VWCN (Pm)

This crystal was built from WN (P-6m2) by making a 2 + 2 superlattice of N and C (11-20) planes, then making a 1 + 1 superlattice of W and Nb (001) planes ({10-10} on the underlying hexagonal axes), then replacing Nb by V.

Method
The geometry is from r2SCAN (VASP, 520 eV cutoff) under symmetry constraints. Values from the machine-learned potential PET-MAD-S 1.6 follow a separate relaxation.

Computing times, on virtual CPUs of a shared server
Method | k-points | One run
r2SCAN (VASP) | 14×8×7 | 3.4 min on 4 CPUs
PET-MAD-S 1.6 | n/a | under 1 s on 1 CPU
One run is the wall time to compute the 8-atom cell from scratch, at fixed geometry with those k-points, plus any analysis of its bands, orbitals and charges, which differs between methods.

The density of states is a broadened average over interpolated bands, and can be 20% or more from the value at the Fermi level itself. The formation energy's elemental references include diamond-cubic C.

Structure
The crystal is monoclinic (Pm). Its primitive cell in extended XYZ format, in Å:
8
Lattice="0 2.7586 0 -0.0015 0 4.8901 5.6872 0 -0.0017" pbc="T T T"
C 0.009 0 1.603
C 4.263 0 4.109
N 2.834 0 1.596
N 1.422 0 4.097
V 5.684 1.379 4.882
V 2.843 1.379 4.877
W 4.269 1.379 2.452
W 1.417 1.379 2.458

Properties
Method | Formation energy (eV/atom) | Volume per atom (Å³) | Bulk modulus (GPa) | Density of states at E_F (states/eV per atom)
r2SCAN | −0.657 | 9.59 | n/a | 0.10
PET-MAD-S 1.6 | −0.649 | 9.59 | 303 | n/a

It has no band gap in r2SCAN, and the states at the Fermi level are mainly V d and W d. Local-orbital LDA in the program SIESTA disagrees on the formation energy, giving −0.919 eV/atom.

Stability
At 0 K, PET-MAD-S 1.6 finds no imaginary vibration in a supercell of 32 atoms.